Relaxed structures: VW2N3

In VW2N3, every W atom was replaced by Cr, Nb, Mo or Ta. Each began in the structure of VW2N3, and the atoms and the lattice relaxed within its symmetry.

VW2N3 (P-6m2), relaxed in LDA (Quantum ESPRESSO):
{"group": "P-6m2", "cell": {"a": 2.802, "c": 8.278}, "sites": [["N", "1e", "2/3", "1/3", 0], ["N", "2i", "2/3", "1/3", 0.3422], ["V", "1b", 0, 0, 0.5], ["W", "2g", 0, 0, 0.1731]]}

VW2N3 (P-6m2), relaxed in rSCAN (GPAW):
{"group": "P-6m2", "cell": {"a": 2.83, "c": 8.355}, "sites": [["N", "1e", "2/3", "1/3", 0], ["N", "2i", "2/3", "1/3", 0.3392], ["V", "1b", 0, 0, 0.5], ["W", "2g", 0, 0, 0.1726]]}

VW2N3 (P-6m2), relaxed in PBE (SIESTA):
{"group": "P-6m2", "cell": {"a": 2.852, "c": 8.431}, "sites": [["N", "1e", "2/3", "1/3", 0], ["N", "2i", "2/3", "1/3", 0.3404], ["V", "1b", 0, 0, 0.5], ["W", "2g", 0, 0, 0.1727]]}

VCr2N3 (P-6m2), relaxed in LDA (Quantum ESPRESSO):
{"group": "P-6m2", "cell": {"a": 2.653, "c": 7.697}, "sites": [["Cr", "2g", 0, 0, 0.1648], ["N", "1e", "2/3", "1/3", 0], ["N", "2i", "2/3", "1/3", 0.3302], ["V", "1b", 0, 0, 0.5]]}

VCr2N3 (P-6m2), relaxed in PBE (SIESTA):
{"group": "P-6m2", "cell": {"a": 2.708, "c": 7.844}, "sites": [["Cr", "2g", 0, 0, 0.1648], ["N", "1e", "2/3", "1/3", 0], ["N", "2i", "2/3", "1/3", 0.3301], ["V", "1b", 0, 0, 0.5]]}

VNb2N3 (P-6m2), relaxed in PBEsol (GPAW):
{"group": "P-6m2", "cell": {"a": 2.873, "c": 8.334}, "sites": [["N", "1e", "2/3", "1/3", 0], ["N", "2i", "2/3", "1/3", 0.3446], ["Nb", "2g", 0, 0, 0.1726], ["V", "1b", 0, 0, 0.5]]}

VNb2N3 (P-6m2), relaxed in PBE (SIESTA):
{"group": "P-6m2", "cell": {"a": 2.907, "c": 8.435}, "sites": [["N", "1e", "2/3", "1/3", 0], ["N", "2i", "2/3", "1/3", 0.3454], ["Nb", "2g", 0, 0, 0.1727], ["V", "1b", 0, 0, 0.5]]}

VMo2N3 (P-6m2), relaxed in PBEsol (GPAW):
{"group": "P-6m2", "cell": {"a": 2.809, "c": 8.265}, "sites": [["Mo", "2g", 0, 0, 0.1715], ["N", "1e", "2/3", "1/3", 0], ["N", "2i", "2/3", "1/3", 0.3417], ["V", "1b", 0, 0, 0.5]]}

VMo2N3 (P-6m2), relaxed in LDA (Quantum ESPRESSO):
{"group": "P-6m2", "cell": {"a": 2.791, "c": 8.206}, "sites": [["Mo", "2g", 0, 0, 0.172], ["N", "1e", "2/3", "1/3", 0], ["N", "2i", "2/3", "1/3", 0.3432], ["V", "1b", 0, 0, 0.5]]}

VMo2N3 (P-6m2), relaxed in PBE (SIESTA):
{"group": "P-6m2", "cell": {"a": 2.843, "c": 8.359}, "sites": [["Mo", "2g", 0, 0, 0.1716], ["N", "1e", "2/3", "1/3", 0], ["N", "2i", "2/3", "1/3", 0.3423], ["V", "1b", 0, 0, 0.5]]}

VTa2N3 (P-6m2), relaxed in rSCAN (GPAW):
{"group": "P-6m2", "cell": {"a": 2.885, "c": 8.397}, "sites": [["N", "1e", "2/3", "1/3", 0], ["N", "2i", "2/3", "1/3", 0.344], ["Ta", "2g", 0, 0, 0.173], ["V", "1b", 0, 0, 0.5]]}

VNb2N3 (P-6m2), held on the lattice of VW2N3, relaxed in PBEsol (GPAW):
{"group": "P-6m2", "cell": {"a": 2.819, "c": 8.337}, "sites": [["N", "1e", "2/3", "1/3", 0], ["N", "2i", "2/3", "1/3", 0.3457], ["Nb", "2g", 0, 0, 0.1727], ["V", "1b", 0, 0, 0.5]]}

VNb2N3 (P-6m2), held on the lattice of VW2N3, relaxed in LDA (Quantum ESPRESSO):
{"group": "P-6m2", "cell": {"a": 2.802, "c": 8.278}, "sites": [["N", "1e", "2/3", "1/3", 0], ["N", "2i", "2/3", "1/3", 0.3475], ["Nb", "2g", 0, 0, 0.1733], ["V", "1b", 0, 0, 0.5]]}

VNb2N3 (P-6m2), held on the lattice of VW2N3, relaxed in PBE (SIESTA):
{"group": "P-6m2", "cell": {"a": 2.852, "c": 8.431}, "sites": [["N", "1e", "2/3", "1/3", 0], ["N", "2i", "2/3", "1/3", 0.3464], ["Nb", "2g", 0, 0, 0.1728], ["V", "1b", 0, 0, 0.5]]}
